Ni2WSb (Fm-3m)

This crystal was derived from Ni2MnSn (Fm-3m) by replacing Sn by In, then replacing In by Sb, then replacing Mn by W.

Structure relaxed by PBE in our DFT code. Also run on that structure: r2SCAN (VASP). Relaxed separately: the machine-learned potential PET-OMat-S and AM05 (VASP).

Computing times, on virtual CPUs of a shared Intel Xeon (Granite Rapids) server
Method | k-points | One run
PBE (our DFT code) | 11×11×11 | 51 s on 1 CPU
AM05 (VASP) | 11×11×11 | not given
r2SCAN (VASP) | 11×11×11 | not given
PET-OMat-S | n/a | under 1 s on 1 CPU
One run is the wall time to compute the 4-atom cell from scratch, at fixed geometry with those k-points, plus any analysis of its bands, orbitals and charges, which differs between methods.

A machine-learned potential finds that this structure, once disturbed, distorts and gains at least 257 meV per atom. The density of states is a broadened average over interpolated bands, and can be 20% or more from the value at the Fermi level itself. The Fermi velocity is from interpolated bands, which at times puts it 10 to 20% too low. The spins were started parallel, and another order may lie lower.

The crystal is cubic, Fm-3m (No. 225), with a = 6.150 Å. Its sites are W 4a (0, 0, 0); Ni 8c (1/4, 1/4, 1/4); Sb 4b (0, 0, 1/2).

Formation energy (eV/atom): PBE gives 0.403, PET-OMat-S gives 0.398
Spin moment per atom (μB): PBE gives 0.25, r2SCAN gives 0.37, AM05 gives 0.00
Volume per atom (Å³): PBE gives 14.54, PET-OMat-S gives 14.49
Density of states at E_F (states/eV per atom): PBE gives 1.04, r2SCAN gives 0.69, AM05 gives 1.24
Highest phonon at Γ (cm⁻¹): PBE gives 156, PET-OMat-S gives 157
Mean Fermi velocity (10⁵ m/s): PBE gives 2.7, r2SCAN gives 3.4, AM05 gives 2.5

It has no band gap in PBE, and the states at the Fermi level are mainly W d and Ni d.

At 0 K, PBE finds it unstable against strain. In PBE it is unstable against its elements.